Magnetic moments of Na2Fe3PdO6 (R-3m)

The starting structure is that of KPd2O3 (R-3m), with the Pd on one of its sites replaced by Fe, and K replaced by Na.

VASP relaxed the atoms and the lattice in PBE+U, with PBE PAW potentials (O, Na_pv, Fe_pv, Pd), a 520 eV cutoff, Gaussian smearing of 0.05 eV, U = 5.3 eV on Fe d and 5×5×5 k-points along the computed cell's own vectors. r2SCAN was run once at that geometry, with no U, from the same starting spins. The spins are collinear and spin–orbit coupling is left out, so no moment has an orbital part. An atom's moment is the part within a sphere round it, so the atoms' moments needn't add up to the cell's. In a test, such moments on V to Ni lay typically 0.2 to 0.4 μB from measured ordered moments. In a test, a search of spin orders like the one below ended with antiparallel spins for three in four known antiferromagnets, and with parallel ones for seven in eight ferromagnets.

Computing times, on virtual CPUs of a shared Intel Xeon server
Method | k-points | Work | Runs | Total CPU time
PBE+U (VASP) | 5×5×5 | 1 cell of 12 atoms, relaxed | 7 | 3.8 h
r2SCAN (VASP) | 5×5×5 | 1 cell of 12 atoms, fixed geometry | 1 | 55 min
A total includes any relaxation, mostly from another method's geometry, and further runs for band edges, spin states, other properties or references, whose cells and meshes can differ.

The PBE+U formation energy is against the pure elements, each relaxed by the same method but with no U on Fe. It includes the fitted corrections of Wang et al. (2021) that the Materials Project uses: −0.687 eV for each O and −2.256 eV for each Fe. In a test on known compounds, such values lay typically 0.05 eV per atom from measured enthalpies, and over 0.18 in one case of ten. It doesn't show whether the crystal is stable against other compounds.

The crystal is trigonal (R-3m). Its 12-atom cell in extended XYZ format, in Å:
12
Lattice="3.0217 1.7446 5.6522 -3.0217 1.7446 5.6522 0 -3.4892 5.6522" pbc="T T T"
O -1.505 -0.869 12.357
O 0 1.738 12.357
O 1.505 -0.869 12.357
O 1.505 0.869 4.6
O 0 -1.738 4.6
O -1.505 0.869 4.6
Na 0 0 14.099
Na 0 0 2.858
Fe 1.511 -0.872 5.652
Fe -1.511 -0.872 5.652
Fe 0 1.745 5.652
Pd 0 0 0

Spin moments in μB, in the same order of atoms:
PBE+U: 0.00 0.09 0.00 0.00 0.09 0.00 0.00 0.00 3.73 3.73 −3.72 0.01
r2SCAN: 0.00 0.17 0.00 0.00 0.17 0.00 0.00 0.00 3.67 3.67 −3.60 −0.04

Property | Method and value
Net spin moment of the 12-atom cell | PBE+U gives 4.00 μB, r2SCAN gives 4.09 μB
Formation energy | PBE+U gives −1.429 eV/atom
Volume | PBE+U gives 14.90 Å³ per atom

In PBE+U the state given has antiparallel spins that don't cancel, and a gap at the computed k-points. Its spins started with sizes of 5 μB on Fe. The crystal was first relaxed from a start with parallel spins, and two other patterns of signs were then tried at that geometry. The lower lay 22 meV per atom of Fe below the first state, so it was relaxed in its turn and is the one given. The first had parallel spins, with a net moment of 12.00 μB for this cell. An order that wasn't tried may lie lower. The relaxation kept the symmetry of the atoms and their starting spins. Any distortions of under 0.02 Å were then averaged out.